Relaxed structures: Ni4GeSi

In Ni4GeSi, one Ni atom in 16 (12-fold site) was replaced by Fe or Pt. All runs used one cell of 24 atoms, in which the atoms and the lattice relaxed.

Ni4GeSi (P4mm), relaxed in r2SCAN:
{"group": "P4mm", "cell": {"a": 3.445, "c": 5.903}, "sites": [["Ge", "1b", 0.5, 0.5, 0.6138], ["Ni", "1a", 0, 0, 0.713], ["Ni", "1b", 0.5, 0.5, 0.0009], ["Ni", "2c", 0, 0.5, 0.3408], ["Si", "1a", 0, 0, 0.0887]]}

Ni4GeSi (P4mm), relaxed in PBEsol:
{"group": "P4mm", "cell": {"a": 3.43, "c": 5.899}, "sites": [["Ge", "1b", 0.5, 0.5, 0.6151], ["Ni", "1a", 0, 0, 0.7113], ["Ni", "1b", 0.5, 0.5, 0.0018], ["Ni", "2c", 0, 0.5, 0.3412], ["Si", "1a", 0, 0, 0.0874]]}

Ni4GeSi (P4mm), relaxed in HSE06:
{"group": "P4mm", "cell": {"a": 3.423, "c": 5.934}, "sites": [["Ge", "1a", 0, 0, 0.6112], ["Ni", "1a", 0, 0, 0.9954], ["Ni", "1b", 0.5, 0.5, 0.7193], ["Ni", "2c", 0, 0.5, 0.3404], ["Si", "1b", 0.5, 0.5, 0.0911]]}

Ni4GeSi (P4mm), relaxed in HSE03:
{"group": "P4mm", "cell": {"a": 3.427, "c": 5.938}, "sites": [["Ge", "1b", 0.5, 0.5, 0.6115], ["Ni", "1a", 0, 0, 0.719], ["Ni", "1b", 0.5, 0.5, 0.9958], ["Ni", "2c", 0, 0.5, 0.3403], ["Si", "1a", 0, 0, 0.0909]]}

Fe substituting for Ni (12-fold site) in Ni4GeSi (P4mm), 1 in 16, relaxed in r2SCAN:
{"group": "Imm2", "cell": {"a": 6.864, "b": 6.916, "c": 11.82}, "sites": [["Fe", "2a", 0, 0, 0.3297], ["Ge", "4d", 0, 0.2406, 0.1941], ["Ge", "4d", 0, 0.2411, 0.6926], ["Ni", "2a", 0, 0, 0.8314], ["Ni", "2b", 0, 0.5, 0.3279], ["Ni", "2b", 0, 0.5, 0.8273], ["Ni", "4c", 0.2358, 0.5, 0.644], ["Ni", "4c", 0.2366, 0.5, 0.1426], ["Ni", "4d", 0, 0.261, 0.0003], ["Ni", "4d", 0, 0.2617, 0.4992], ["Ni", "8e", 0.2475, 0.2472, 0.8302], ["Si", "4c", 0.2444, 0, 0.4542], ["Si", "4c", 0.2472, 0, 0.9566]]}

Fe substituting for Ni (12-fold site) in Ni4GeSi (P4mm), 1 in 16, relaxed in PBEsol:
{"group": "Imm2", "cell": {"a": 6.833, "b": 6.887, "c": 11.813}, "sites": [["Fe", "2a", 0, 0, 0.3297], ["Ge", "4d", 0, 0.239, 0.1934], ["Ge", "4d", 0, 0.239, 0.6919], ["Ni", "2a", 0, 0, 0.8317], ["Ni", "2b", 0, 0.5, 0.3276], ["Ni", "2b", 0, 0.5, 0.8269], ["Ni", "4c", 0.2335, 0.5, 0.6449], ["Ni", "4c", 0.2336, 0.5, 0.1433], ["Ni", "4d", 0, 0.2622, 0.4988], ["Ni", "4d", 0, 0.2622, 0.9998], ["Ni", "8e", 0.2475, 0.2473, 0.83], ["Si", "4c", 0.244, 0, 0.4549], ["Si", "4c", 0.2466, 0, 0.9573]]}

Fe substituting for Ni (12-fold site) in Ni4GeSi (P4mm), 1 in 16, relaxed in HSE06:
{"group": "Imm2", "cell": {"a": 6.752, "b": 6.911, "c": 11.92}, "sites": [["Fe", "2b", 0, 0.5, 0.3296], ["Ge", "4d", 0, 0.2576, 0.6941], ["Ge", "4d", 0, 0.26, 0.1958], ["Ni", "2a", 0, 0, 0.3273], ["Ni", "2a", 0, 0, 0.8276], ["Ni", "2b", 0, 0.5, 0.8299], ["Ni", "4c", 0.2366, 0, 0.64], ["Ni", "4c", 0.2386, 0, 0.1391], ["Ni", "4d", 0, 0.2412, 0.5022], ["Ni", "4d", 0, 0.243, 0.0034], ["Ni", "8e", 0.2473, 0.2526, 0.8313], ["Si", "4c", 0.2435, 0.5, 0.4528], ["Si", "4c", 0.2474, 0.5, 0.955]]}

Fe substituting for Ni (12-fold site) in Ni4GeSi (P4mm), 1 in 16, relaxed in HSE03:
{"group": "Imm2", "cell": {"a": 6.77, "b": 6.913, "c": 11.923}, "sites": [["Fe", "2a", 0, 0, 0.3297], ["Ge", "4d", 0, 0.24, 0.1957], ["Ge", "4d", 0, 0.2422, 0.6939], ["Ni", "2a", 0, 0, 0.8301], ["Ni", "2b", 0, 0.5, 0.3275], ["Ni", "2b", 0, 0.5, 0.8276], ["Ni", "4c", 0.2367, 0.5, 0.6403], ["Ni", "4c", 0.2384, 0.5, 0.1393], ["Ni", "4d", 0, 0.2574, 0.0031], ["Ni", "4d", 0, 0.2591, 0.5019], ["Ni", "8e", 0.2474, 0.2474, 0.8312], ["Si", "4c", 0.2435, 0, 0.4529], ["Si", "4c", 0.2473, 0, 0.9552]]}

Pt substituting for Ni (12-fold site) in Ni4GeSi (P4mm), 1 in 16, relaxed in r2SCAN:
{"group": "Imm2", "cell": {"a": 6.955, "b": 6.999, "c": 11.841}, "sites": [["Ge", "4d", 0, 0.2487, 0.6924], ["Ge", "4d", 0, 0.2592, 0.1907], ["Ni", "2a", 0, 0, 0.8289], ["Ni", "2b", 0, 0.5, 0.3285], ["Ni", "2b", 0, 0.5, 0.8273], ["Ni", "4c", 0.2442, 0.5, 0.6426], ["Ni", "4c", 0.2468, 0, 0.645], ["Ni", "4d", 0, 0.2461, 0.9985], ["Ni", "4d", 0, 0.2694, 0.5005], ["Ni", "8e", 0.2441, 0.2443, 0.8298], ["Pt", "2a", 0, 0, 0.3331], ["Si", "4c", 0.2362, 0.5, 0.9583], ["Si", "4c", 0.2486, 0, 0.9555]]}

Pt substituting for Ni (12-fold site) in Ni4GeSi (P4mm), 1 in 16, relaxed in PBEsol:
{"group": "Imm2", "cell": {"a": 6.922, "b": 6.965, "c": 11.833}, "sites": [["Ge", "4d", 0, 0.2503, 0.692], ["Ge", "4d", 0, 0.2607, 0.1897], ["Ni", "2a", 0, 0, 0.8284], ["Ni", "2b", 0, 0.5, 0.3289], ["Ni", "2b", 0, 0.5, 0.8279], ["Ni", "4c", 0.2437, 0, 0.646], ["Ni", "4c", 0.246, 0.5, 0.6435], ["Ni", "4d", 0, 0.2444, 0.9979], ["Ni", "4d", 0, 0.2655, 0.5], ["Ni", "8e", 0.2443, 0.2444, 0.8297], ["Pt", "2a", 0, 0, 0.3318], ["Si", "4c", 0.2371, 0.5, 0.9592], ["Si", "4c", 0.2487, 0, 0.9561]]}

Pt substituting for Ni (12-fold site) in Ni4GeSi (P4mm), 1 in 16, relaxed in HSE06:
{"group": "Imm2", "cell": {"a": 6.851, "b": 7.006, "c": 11.915}, "sites": [["Ge", "4d", 0, 0.2481, 0.6936], ["Ge", "4d", 0, 0.2606, 0.1926], ["Ni", "2a", 0, 0, 0.8289], ["Ni", "2b", 0, 0.5, 0.3301], ["Ni", "2b", 0, 0.5, 0.8256], ["Ni", "4c", 0.2451, 0.5, 0.6397], ["Ni", "4c", 0.2474, 0, 0.6407], ["Ni", "4d", 0, 0.2494, 0.002], ["Ni", "4d", 0, 0.262, 0.5031], ["Ni", "8e", 0.2439, 0.2437, 0.8309], ["Pt", "2a", 0, 0, 0.3305], ["Si", "4c", 0.2364, 0.5, 0.9561], ["Si", "4c", 0.2484, 0, 0.955]]}

Pt substituting for Ni (12-fold site) in Ni4GeSi (P4mm), 1 in 16, relaxed in HSE03:
{"group": "Imm2", "cell": {"a": 6.873, "b": 7.0, "c": 11.923}, "sites": [["Ge", "4d", 0, 0.2394, 0.1924], ["Ge", "4d", 0, 0.2517, 0.6935], ["Ni", "2a", 0, 0, 0.3301], ["Ni", "2a", 0, 0, 0.826], ["Ni", "2b", 0, 0.5, 0.8291], ["Ni", "4c", 0.2453, 0, 0.6398], ["Ni", "4c", 0.2471, 0.5, 0.6409], ["Ni", "4d", 0, 0.2373, 0.5029], ["Ni", "4d", 0, 0.2511, 0.0017], ["Ni", "8e", 0.2439, 0.2562, 0.8308], ["Pt", "2b", 0, 0.5, 0.3308], ["Si", "4c", 0.2364, 0, 0.9563], ["Si", "4c", 0.2485, 0.5, 0.9551]]}
